Relaxed structures: Hf2S

In Hf2S, a fraction x of the Hf atoms was replaced by Zr. Every composition used one cell of 12 atoms with 8 of these sites, and the atoms and the lattice relaxed.

Hf2S (Cmcm), relaxed in r2SCAN (VASP):
{"group": "Cmcm", "cell": {"a": 3.372, "b": 5.844, "c": 11.723}, "sites": [["Hf", "8f", 0, 0.3331, 0.1002], ["S", "4c", 0, 0, 0.75]]}

Hf2S (Cmcm), relaxed in PBEsol (VASP):
{"group": "Cmcm", "cell": {"a": 3.341, "b": 5.786, "c": 11.663}, "sites": [["Hf", "8f", 0, 0.3331, 0.1011], ["S", "4c", 0, 0.0002, 0.75]]}

Hf5Zr3S4 (Cm), relaxed in PBEsol (VASP):
{"group": "Cm", "cell": {"a": 24.146, "b": 3.364, "c": 5.829, "beta": 103.96}, "sites": [["Hf", "2a", 0.0516, 0.5, 0.8853], ["Hf", "2a", 0.1989, 0.5, 0.0327], ["Hf", "2a", 0.1992, 0, 0.5317], ["Hf", "2a", 0.3005, 0.5, 0.4676], ["Hf", "2a", 0.4485, 0, 0.115], ["S", "2a", 0.1254, 0, 0.1246], ["S", "2a", 0.1257, 0.5, 0.6264], ["S", "2a", 0.3742, 0, 0.375], ["S", "2a", 0.375, 0.5, 0.8745], ["Zr", "2a", 0.0512, 0, 0.3837], ["Zr", "2a", 0.3008, 0, 0.9673], ["Zr", "2a", 0.4489, 0.5, 0.6161]]}

HfZrS (Imm2), relaxed in PBEsol (VASP):
{"group": "Imm2", "cell": {"a": 3.371, "b": 23.47, "c": 5.845}, "sites": [["Hf", "4d", 0, 0.0738, 0.334], ["Hf", "4d", 0, 0.1763, 0.6665], ["S", "2a", 0, 0, 0.0031], ["S", "2b", 0, 0.5, 0.9975], ["S", "4d", 0, 0.2504, 0.9998], ["Zr", "4d", 0, 0.3239, 0.6668], ["Zr", "4d", 0, 0.4262, 0.3325]]}

HfZr7S4 (Cm), relaxed in PBEsol (VASP):
{"group": "Cm", "cell": {"a": 24.326, "b": 3.395, "c": 5.878, "beta": 103.98}, "sites": [["Hf", "2a", 0.3014, 0, 0.6343], ["S", "2a", 0.1254, 0.5, 0.6252], ["S", "2a", 0.1254, 0, 0.1263], ["S", "2a", 0.3742, 0.5, 0.8719], ["S", "2a", 0.3746, 0, 0.3762], ["Zr", "2a", 0.0519, 0.5, 0.2192], ["Zr", "2a", 0.0521, 0, 0.7191], ["Zr", "2a", 0.1985, 0, 0.8649], ["Zr", "2a", 0.199, 0.5, 0.3667], ["Zr", "2a", 0.3017, 0.5, 0.1346], ["Zr", "2a", 0.4477, 0.5, 0.2805], ["Zr", "2a", 0.4481, 0, 0.7811]]}

Zr2S (Cmcm), relaxed in r2SCAN (VASP):
{"group": "Cmcm", "cell": {"a": 3.444, "b": 5.967, "c": 11.928}, "sites": [["S", "4c", 0, 0.0002, 0.75], ["Zr", "8f", 0, 0.333, 0.1026]]}

Zr2S (Cmcm), relaxed in PBEsol (VASP):
{"group": "Cmcm", "cell": {"a": 3.402, "b": 5.889, "c": 11.827}, "sites": [["S", "4c", 0, 0.0005, 0.75], ["Zr", "8f", 0, 0.3329, 0.1038]]}
